Trigonal MgCdHgS3 from first principles

MgCdHgS3 was built from MgCdHgTe3 (P3m1; itself made from CdTe by substitution) by replacing Te by S.

How was it computed?
PBEsol: plane-wave DFT (VASP), gave the structure
HSE06@PBE: hybrid DFT (GPAW), at the PBEsol geometry
PET-MAD-S 1.6: machine-learned potential, relaxed for itself

Computing times, on virtual CPUs of a shared server
Method | k-points | One run
PBEsol (VASP) | 8×8×3 | not given
HSE06@PBE (GPAW) | 4×4×2 | 2.2 min on 2 CPUs
PET-MAD-S 1.6 | n/a | under 1 s on 1 CPU
One run is the wall time to compute the 6-atom cell from scratch, at fixed geometry with those k-points, plus any analysis of its bands, orbitals and charges, which differs between methods.

Spin-orbit coupling is left out of the properties listed below, though the crystal holds Hg. The formation energy's elemental references include the S8 molecule.

Where are the atoms?
The crystal is trigonal (P3m1). Its primitive cell in JSON:
{"lattice_angstrom": [[4.1051, 0.0, 0.0], [-2.0525, 3.5551, 0.0], [0.0, 0.0, 9.9752]], "species": ["Mg", "Cd", "S", "S", "S", "Hg"], "fractional": [[0.0, 0.0, 0.0038], [0.3333, 0.6667, 0.3287], [0.0, 0.0, 0.7586], [0.6667, 0.3333, 0.4147], [0.3333, 0.6667, 0.0747], [0.6667, 0.3333, 0.6695]]}

What is known of its stability?
At 0 K, PBEsol finds no imaginary vibration at the zone centre.

What does the calculation predict?
Property | Method and value
Band gap (eV) | PBEsol gives 0.69, HSE06@PBE gives 1.70
Formation energy (eV/atom) | PBEsol gives −0.729, PET-MAD-S 1.6 gives −0.904
Volume per atom (Å³) | PBEsol gives 24.26, PET-MAD-S 1.6 gives 24.74
Bulk modulus (GPa) | PBEsol gives 60, PET-MAD-S 1.6 gives 57
Harmonic-mean electron mass (m_e) | PBEsol gives 0.101
Harmonic-mean hole mass (m_e) | PBEsol gives 0.26

In PBEsol the gap is direct; the valence edge is mainly S p; the conduction edge is mainly S s and Hg s.